Relaxed structures: Ni2CuAl3

A uniaxial stress strained Ni2CuAl3 along [001]. Positive strain is tensile. The atoms and the rest of the lattice relaxed, so that the only stress is the imposed one.

Ni2CuAl3 (P4mm), relaxed in PW91 (VASP):
{"group": "P4mm", "cell": {"a": 3.057, "c": 8.203}, "sites": [["Al", "1a", 0, 0, 0.6575], ["Al", "1a", 0, 0, 0.9883], ["Al", "1b", 0.5, 0.5, 0.1933], ["Cu", "1b", 0.5, 0.5, 0.5013], ["Ni", "1a", 0, 0, 0.3225], ["Ni", "1b", 0.5, 0.5, 0.8371]]}

Ni2CuAl3 (P4mm), +0.8% uniaxial strain along [001], relaxed in PBEsol (GPAW):
{"group": "P4mm", "cell": {"a": 3.014, "c": 8.208}, "sites": [["Al", "1a", 0, 0, 0.6574], ["Al", "1a", 0, 0, 0.9872], ["Al", "1b", 0.5, 0.5, 0.1945], ["Cu", "1b", 0.5, 0.5, 0.5003], ["Ni", "1a", 0, 0, 0.3256], ["Ni", "1b", 0.5, 0.5, 0.835]]}

Ni2CuAl3 (P4mm), +0.8% uniaxial strain along [001], relaxed in PW91 (VASP):
{"group": "P4mm", "cell": {"a": 3.049, "c": 8.269}, "sites": [["Al", "1a", 0, 0, 0.658], ["Al", "1a", 0, 0, 0.9877], ["Al", "1b", 0.5, 0.5, 0.1939], ["Cu", "1b", 0.5, 0.5, 0.5011], ["Ni", "1a", 0, 0, 0.3228], ["Ni", "1b", 0.5, 0.5, 0.8365]]}

Ni2CuAl3 (P4mm), +1.6% uniaxial strain along [001], relaxed in PBEsol (GPAW):
{"group": "P4mm", "cell": {"a": 3.005, "c": 8.273}, "sites": [["Al", "1a", 0, 0, 0.6578], ["Al", "1a", 0, 0, 0.9866], ["Al", "1b", 0.5, 0.5, 0.195], ["Cu", "1b", 0.5, 0.5, 0.5001], ["Ni", "1a", 0, 0, 0.326], ["Ni", "1b", 0.5, 0.5, 0.8345]]}

Ni2CuAl3 (P4mm), +1.6% uniaxial strain along [001], relaxed in PW91 (VASP):
{"group": "P4mm", "cell": {"a": 3.04, "c": 8.335}, "sites": [["Al", "1a", 0, 0, 0.6585], ["Al", "1a", 0, 0, 0.9871], ["Al", "1b", 0.5, 0.5, 0.1945], ["Cu", "1b", 0.5, 0.5, 0.5009], ["Ni", "1a", 0, 0, 0.3231], ["Ni", "1b", 0.5, 0.5, 0.836]]}

Ni2CuAl3 (P4mm), +2.4% uniaxial strain along [001], relaxed in PBEsol (GPAW) (doubtful):
{"group": "P4mm", "cell": {"a": 2.997, "c": 8.338}, "sites": [["Al", "1a", 0, 0, 0.6582], ["Al", "1a", 0, 0, 0.9859], ["Al", "1b", 0.5, 0.5, 0.1956], ["Cu", "1b", 0.5, 0.5, 0.4999], ["Ni", "1a", 0, 0, 0.3265], ["Ni", "1b", 0.5, 0.5, 0.8339]]}

Ni2CuAl3 (P4mm), +2.4% uniaxial strain along [001], relaxed in PW91 (VASP):
{"group": "P4mm", "cell": {"a": 3.032, "c": 8.401}, "sites": [["Al", "1a", 0, 0, 0.659], ["Al", "1a", 0, 0, 0.9864], ["Al", "1b", 0.5, 0.5, 0.195], ["Cu", "1b", 0.5, 0.5, 0.5007], ["Ni", "1a", 0, 0, 0.3235], ["Ni", "1b", 0.5, 0.5, 0.8354]]}

Ni2CuAl3 (P4mm), +2.4% uniaxial strain along [001], other dimensions held, relaxed in PBEsol (GPAW):
{"group": "P4mm", "cell": {"a": 3.022, "c": 8.338}, "sites": [["Al", "1a", 0, 0, 0.6578], ["Al", "1a", 0, 0, 0.986], ["Al", "1b", 0.5, 0.5, 0.1959], ["Cu", "1b", 0.5, 0.5, 0.5], ["Ni", "1a", 0, 0, 0.3261], ["Ni", "1b", 0.5, 0.5, 0.8342]]}

Ni2CuAl3 (P4mm), +2.4% uniaxial strain along [001], other dimensions held, relaxed in PW91 (VASP):
{"group": "P4mm", "cell": {"a": 3.057, "c": 8.401}, "sites": [["Al", "1a", 0, 0, 0.6585], ["Al", "1a", 0, 0, 0.9866], ["Al", "1b", 0.5, 0.5, 0.1953], ["Cu", "1b", 0.5, 0.5, 0.5009], ["Ni", "1a", 0, 0, 0.3229], ["Ni", "1b", 0.5, 0.5, 0.8358]]}
